Computed properties of WMoO6 (P4/mmm)

The starting structure is that of WO3 (Pm-3m), with half of the W replaced by Mo in one ordered arrangement.

How was it computed?
Our DFT code relaxed the cell in PBE, with our DFT code's soft PAW datasets, plane waves to 420 eV, Gaussian smearing of 0.1 eV. That geometry also served for SCAN (VASP). A copy was also relaxed with the machine-learned potential PET-OMat-S.

Computing times, on virtual CPUs of a shared Intel Xeon (Granite Rapids) server
Method | k-points | One run
PBE (our DFT code) | 11×11×5 | 44 s on 1 CPU
SCAN (VASP) | 11×11×5 | not given
HSE06 (our DFT code) | 6×6×3 | 3.3 min on 1 CPU
PET-OMat-S | n/a | under 1 s on 1 CPU
One run is the wall time to compute the 8-atom cell from scratch, at fixed geometry with those k-points, plus any analysis of its bands, orbitals and charges, which differs between methods.

A machine-learned potential finds that this structure, once disturbed, distorts and gains at least 34 meV per atom. The density of states is a broadened average over interpolated bands, and can be 20% or more from the value at the Fermi level itself. Spin-orbit coupling is left out of the properties listed below, though the crystal holds W.

Where are the atoms?
The crystal is tetragonal (P4/mmm). Its primitive cell in JSON:
{"lattice_angstrom": [[3.8217, 0.0, 0.0], [0.0, 3.8217, 0.0], [0.0, 0.0, 7.6438]], "species": ["O", "O", "O", "O", "O", "O", "Mo", "W"], "fractional": [[0.0, 0.5, 0.0], [0.5, 0.0, 0.0], [0.0, 0.0, 0.2498], [0.0, 0.5, 0.5], [0.5, 0.0, 0.5], [0.0, 0.0, 0.7502], [0.0, 0.0, 0.0], [0.0, 0.0, 0.5]]}

What does the calculation predict?
Property | Method and value
Band gap (eV) | PBE gives 0.00, SCAN gives 0.16
Formation energy (eV/atom) | PBE gives −1.989
Volume per atom (Å³) | PBE gives 13.96, PET-OMat-S gives 14.13
Bulk modulus (GPa) | PBE gives 222, PET-OMat-S gives 206
Density of states at E_F (states/eV per atom) | PBE gives 0.05

It has no band gap in PBE, and the states at the Fermi level are mainly O p.

What is known of its stability?
At 0 K, PBE finds it unstable, with imaginary vibration at the zone centre (down to 408i cm⁻¹).